Relaxed structures from a DFT study of β-Ga2O3 (C2/m) with Mo on 4.17% of the Ga sites (1.6×10²¹ cm⁻³); periodic array of neutral dopants, site beside 6 O, at the undoped r2SCAN lattice

They can include metastable forms, forms that only their symmetry keeps from distorting, and reference structures, such as a clean host or a free molecule. Many lattices were held, and may come from another functional.

A doped cell (23 Ga, 1 Mo and 36 O atoms, net moment 3 μB), relaxed in r2SCAN on the undoped crystal's lattice:
60
Lattice="4.7396 4.5596 5.6432 -4.7396 4.5596 -5.6432 -7.5168 4.5596 5.6385" pbc="T T T"
Ga -4.036 4.556 -3.98
O -3.582 4.553 -2.203
Ga -6.836 7.599 -1.669
O -5.827 6.087 -1.386
Ga -3.92 6.083 -1.056
O -2.035 3.039 -0.356
O -2.037 6.083 -0.351
O -8.159 7.599 -0.351
O -4.079 4.568 0.339
O -4.091 7.6 0.343
O -10.236 9.105 0.344
Ga -2.206 1.518 1.037
Ga -2.206 4.56 1.038
Ga -8.325 6.113 1.04
Ga -2.208 7.599 1.042
Ga -8.325 9.086 1.041
O -0.309 1.51 1.386
O -0.31 4.571 1.385
O -6.406 6.08 1.385
O -0.306 7.6 1.381
O -6.406 9.119 1.383
Ga 0.666 3.041 1.665
Ga -5.373 4.581 1.675
Ga 0.703 6.084 1.664
Ga -5.409 7.6 1.667
O -2.575 3.039 2.2
O -2.583 6.079 2.198
O -8.699 7.599 2.207
O -2.582 9.12 2.198
O -8.736 10.538 2.238
O 1.188 3.041 3.426
O -4.933 4.559 3.45
O 1.157 6.087 3.44
O -4.927 7.599 3.442
O -4.932 10.638 3.45
Ga -2.088 6.066 3.963
Ga -8.22 7.598 3.975
Ga -2.087 9.132 3.962
Ga -8.223 10.627 3.988
O -7.234 12.158 4.238
O -1.088 4.552 4.257
O -7.222 6.083 4.268
O -1.12 7.599 4.287
O -7.222 9.115 4.266
Ga 0.819 4.558 4.588
Ga -5.327 6.068 4.582
Ga 0.804 7.6 4.597
Ga -5.327 9.131 4.584
Ga -5.324 12.159 4.593
O 2.703 4.556 5.293
O -3.429 5.995 5.261
O -3.428 9.204 5.262
O 0.66 6.071 5.982
O -5.567 7.6 5.952
O -5.497 10.652 5.987
Mo -3.59 7.6 6.659
O -1.573 7.599 7.077
Ga -0.632 6.057 7.32
O -3.995 9.221 7.881
Ga -3.483 9.13 9.632
